Monoclinic Mn10Fe2InGa3 from first principles

The starting structure is that of V9Fe3Ga4 (Pm), with the Fe on one of its sites replaced by Mn, V replaced by Mn, and the Ga on one of its sites replaced by In.

Method
VASP relaxed the atoms and the lattice in PBE, with PBE PAW potentials (Mn_pv, Fe_pv, Ga_d, In_d), a 520 eV cutoff, Gaussian smearing of 0.1 eV and 6×6×3 k-points along the computed cell's own vectors. The spins are collinear and spin–orbit coupling is left out, so no moment has an orbital part. An atom's moment is the part within a sphere round it, so the atoms' moments needn't add up to the cell's. In a test, such moments on V to Ni lay typically 0.2 to 0.4 μB from measured ordered moments. In a test, a search of spin orders like the one below ended with antiparallel spins for three in four known antiferromagnets, and with parallel ones for seven in eight ferromagnets.

Computing times, on virtual CPUs of a shared Intel Xeon server
Method | k-points | Work | Runs | Total CPU time
PBE (VASP) | 6×6×3 | 1 cell of 16 atoms, relaxed | 8 | 43 h
A total includes any relaxation, mostly from another method's geometry, and further runs for band edges, spin states, other properties or references, whose cells and meshes can differ.

The PBE formation energy is against the pure elements, each relaxed by the same method, and has no fitted corrections. In a test on known compounds, such values lay typically 0.05 eV per atom from measured enthalpies, and over 0.18 in one case of ten.

Results
Property | Method and value
Net spin moment of the 16-atom cell | PBE gives 9.75 μB
Formation energy | PBE gives 0.113 eV/atom
Volume | PBE gives 12.62 Å³ per atom

In PBE the state given has antiparallel spins that don't cancel, and no gap or one of under 0.1 eV. Its spins started with sizes of 4 μB on Mn and 3 μB on Fe. The crystal was first relaxed from a start with parallel spins, and one other pattern of signs was then tried at that geometry. The first state is the one given. The other had antiparallel spins that don't cancel, with a net moment of 1.67 μB for this cell, and lay 46 meV per atom of Fe or Mn above it. An order that wasn't tried may lie lower. The relaxation kept the symmetry of the atoms and their starting spins. Any distortions of under 0.02 Å were then averaged out.

As the formation energy is positive, the crystal is unstable against its elements in this method.

Structure
The crystal is monoclinic (Pm). Its 16-atom cell in JSON:
{"lattice_angstrom": [[4.6821, 0.0, -0.0139], [0.0, 4.6241, 0.0], [-0.0298, 0.0, 9.3278]], "species": ["Mn", "Mn", "Mn", "Mn", "Mn", "Mn", "Mn", "Mn", "Mn", "Mn", "Fe", "Fe", "Ga", "Ga", "Ga", "In"], "fractional": [[0.7577, 0.5, 0.4869], [0.0196, 0.7676, 0.7465], [0.9872, 0.7495, 0.2514], [0.4957, 0.0, 0.8772], [0.5044, 0.0, 0.378], [0.2368, 0.5, 0.0032], [0.2493, 0.5, 0.4954], [0.0196, 0.2324, 0.7465], [0.9872, 0.2505, 0.2514], [0.503, 0.0, 0.6177], [0.4941, 0.0, 0.1295], [0.7418, 0.5, 0.0164], [0.4825, 0.5, 0.2482], [0.9937, 0.0, 0.0027], [0.0048, 0.0, 0.4966], [0.5225, 0.5, 0.7521]]}

Spin moments in μB, in the same order of atoms:
PBE: −2.23 −0.33 0.69 2.75 2.10 2.54 2.12 −0.33 0.69 −2.36 2.31 2.08 −0.08 −0.09 −0.01 −0.01